Relaxed structures: CoSn4

Films of CoSn4 with (100) faces were cut to different thicknesses. Each has the bulk's composition, and bare surfaces. The in-plane lattice was held at the bulk's, and all atoms relaxed.

The (100) surface of CoSn4 (P4/nbm), 6.2 Å film, spin-polarized, relaxed in r2SCAN:
10
Lattice="6.2147 0 0 0 5.7636 0 0 0 18.379" pbc="T T F"
Sn 4.661 1.19 7.123
Sn 1.554 4.574 7.123
Sn 1.554 1.761 8.151
Sn 4.66 4.002 8.151
Co 0 0 9.188
Co 3.107 0 9.191
Sn 4.662 1.761 10.228
Sn 1.553 4.002 10.228
Sn 1.553 1.19 11.256
Sn 4.661 4.574 11.256

The (100) surface of CoSn4 (P4/nbm), 6.2 Å film, spin-polarized, relaxed in PBEsol:
10
Lattice="6.1866 0 0 0 5.6482 0 0 0 18.379" pbc="T T F"
Sn 4.64 1.125 7.105
Sn 1.547 4.523 7.105
Sn 1.546 1.748 8.161
Sn 4.64 3.9 8.161
Co 0 0 9.191
Co 3.093 0 9.188
Sn 4.64 1.748 10.218
Sn 1.547 3.9 10.218
Sn 1.547 1.125 11.274
Sn 4.64 4.523 11.274

The (100) surface of CoSn4 (P4/nbm), 9.3 Å film, relaxed in r2SCAN:
15
Lattice="6.2147 0 0 0 5.7636 0 0 0 21.4721" pbc="T T F"
Sn 4.422 0.69 6.379
Sn 1.793 5.074 6.379
Co 0 0 7.932
Sn 1.943 1.452 8.72
Sn 4.272 4.312 8.72
Sn 4.906 1.494 9.513
Sn 1.309 4.27 9.513
Co 3.107 0 10.736
Sn 1.309 1.494 11.959
Sn 4.906 4.27 11.959
Sn 4.272 1.452 12.753
Sn 1.943 4.312 12.753
Co 0 0 13.54
Sn 1.793 0.69 15.093
Sn 4.422 5.074 15.093

The (100) surface of CoSn4 (P4/nbm), 9.3 Å film, relaxed in PBEsol:
15
Lattice="6.1866 0 0 0 5.6482 0 0 0 21.4721" pbc="T T F"
Sn 4.384 0.741 6.423
Sn 1.803 4.907 6.423
Co 0 0 7.927
Sn 1.999 1.428 8.678
Sn 4.188 4.22 8.678
Sn 4.96 1.455 9.599
Sn 1.226 4.193 9.599
Co 3.093 0 10.736
Sn 1.226 1.455 11.873
Sn 4.96 4.193 11.873
Sn 4.188 1.428 12.794
Sn 1.999 4.22 12.794
Co 0 0 13.545
Sn 1.803 0.741 15.049
Sn 4.384 4.907 15.049
